Relaxed structures: Y2PtSi

One point defect at a time was put into Y2PtSi: Si vacancy; Pt vacancy. The perfect cell has 24 atoms. Its lattice was held, and the atoms relaxed.

Y2PtSi (Amm2), relaxed in PBEsol:
{"group": "Amm2", "cell": {"a": 4.125, "b": 3.951, "c": 10.618}, "sites": [["Pt", "2a", 0, 0, 0.2828], ["Si", "2b", 0.5, 0, 0.433], ["Y", "2a", 0, 0, 0.0005], ["Y", "2b", 0.5, 0, 0.7174]]}

Y2PtSi (Amm2), relaxed in r2SCAN+SOC:
{"group": "Amm2", "cell": {"a": 4.151, "b": 4.011, "c": 10.718}, "sites": [["Pt", "2a", 0, 0, 0.2834], ["Si", "2b", 0.5, 0, 0.432], ["Y", "2a", 0, 0, 0.9995], ["Y", "2b", 0.5, 0, 0.7188]]}

A neutral Si vacancy in Y2PtSi (Amm2), 24-atom cell, relaxed in r2SCAN (doubtful: the result may have an error that comes from the set-up or the analysis):
{"group": "Imm2", "cell": {"a": 8.338, "b": 11.958, "c": 10.75}, "sites": [["Pt", "4c", 0.2421, 0.5, 0.03], ["Pt", "8e", 0.2494, 0.3342, 0.5291], ["Si", "2b", 0, 0.5, 0.1818], ["Si", "4d", 0, 0.165, 0.1873], ["Si", "4d", 0, 0.3284, 0.6831], ["Y", "2a", 0, 0, 0.9787], ["Y", "2b", 0, 0.5, 0.4695], ["Y", "4c", 0.2489, 0.5, 0.7499], ["Y", "4d", 0, 0.1613, 0.4717], ["Y", "4d", 0, 0.3262, 0.9691], ["Y", "8e", 0.2425, 0.3323, 0.2477]]}

A neutral Si vacancy in Y2PtSi (Amm2), 24-atom cell, relaxed in PBEsol (doubtful: the result may have an error that comes from the set-up or the analysis):
{"group": "Imm2", "cell": {"a": 8.251, "b": 11.854, "c": 10.618}, "sites": [["Pt", "4c", 0.2438, 0.5, 0.0313], ["Pt", "8e", 0.25, 0.1658, 0.0303], ["Si", "2b", 0, 0.5, 0.182], ["Si", "4d", 0, 0.1655, 0.1864], ["Si", "4d", 0, 0.3298, 0.6825], ["Y", "2a", 0, 0, 0.9773], ["Y", "2b", 0, 0.5, 0.4685], ["Y", "4c", 0.2495, 0.5, 0.7507], ["Y", "4d", 0, 0.1619, 0.4702], ["Y", "4d", 0, 0.3279, 0.9678], ["Y", "8e", 0.2441, 0.3328, 0.2481]]}

A neutral Si vacancy in Y2PtSi (Amm2), 24-atom cell, relaxed in r2SCAN+SOC (doubtful: the result may have an error that comes from the set-up or the analysis):
{"group": "Imm2", "cell": {"a": 8.301, "b": 12.034, "c": 10.718}, "sites": [["Pt", "4c", 0.242, 0, 0.9691], ["Pt", "8e", 0.2494, 0.1657, 0.4698], ["Si", "2a", 0, 0, 0.8193], ["Si", "4d", 0, 0.1714, 0.3182], ["Si", "4d", 0, 0.3351, 0.814], ["Y", "2a", 0, 0, 0.5305], ["Y", "2b", 0, 0.5, 0.0218], ["Y", "4c", 0.2488, 0, 0.2499], ["Y", "4d", 0, 0.1737, 0.0312], ["Y", "4d", 0, 0.3389, 0.5283], ["Y", "8e", 0.2423, 0.1677, 0.7522]]}

A neutral Pt vacancy in Y2PtSi (Amm2), 24-atom cell, relaxed in r2SCAN:
{"group": "Imm2", "cell": {"a": 8.338, "b": 11.958, "c": 10.75}, "sites": [["Pt", "2b", 0, 0.5, 0.7778], ["Pt", "4d", 0, 0.1635, 0.7797], ["Pt", "4d", 0, 0.3292, 0.2842], ["Si", "4c", 0.243, 0.5, 0.932], ["Si", "8e", 0.2498, 0.1655, 0.9374], ["Y", "2a", 0, 0, 0.9886], ["Y", "2b", 0, 0.5, 0.5013], ["Y", "4c", 0.2479, 0.5, 0.2187], ["Y", "4d", 0, 0.1601, 0.4909], ["Y", "4d", 0, 0.3308, 0.0048], ["Y", "8e", 0.2382, 0.3263, 0.7204]]}

A neutral Pt vacancy in Y2PtSi (Amm2), 24-atom cell, relaxed in PBEsol:
{"group": "Imm2", "cell": {"a": 8.251, "b": 11.854, "c": 10.618}, "sites": [["Pt", "2b", 0, 0.5, 0.7792], ["Pt", "4d", 0, 0.1639, 0.7809], ["Pt", "4d", 0, 0.3296, 0.2849], ["Si", "4c", 0.2438, 0.5, 0.9318], ["Si", "8e", 0.2498, 0.1657, 0.9365], ["Y", "2a", 0, 0, 0.9916], ["Y", "2b", 0, 0.5, 0.5023], ["Y", "4c", 0.2486, 0.5, 0.2177], ["Y", "4d", 0, 0.1605, 0.4922], ["Y", "4d", 0, 0.3311, 0.0053], ["Y", "8e", 0.2398, 0.3274, 0.7186]]}

A neutral Pt vacancy in Y2PtSi (Amm2), 24-atom cell, relaxed in r2SCAN+SOC:
{"group": "Imm2", "cell": {"a": 8.301, "b": 12.034, "c": 10.718}, "sites": [["Pt", "2b", 0, 0.5, 0.2219], ["Pt", "4d", 0, 0.1634, 0.2195], ["Pt", "4d", 0, 0.3288, 0.7142], ["Si", "4c", 0.2424, 0.5, 0.0687], ["Si", "8e", 0.2496, 0.1654, 0.0639], ["Y", "2a", 0, 0, 0.0109], ["Y", "2b", 0, 0.5, 0.4988], ["Y", "4c", 0.2478, 0.5, 0.7812], ["Y", "4d", 0, 0.1598, 0.5089], ["Y", "4d", 0, 0.3307, 0.9948], ["Y", "8e", 0.2379, 0.3263, 0.2798]]}
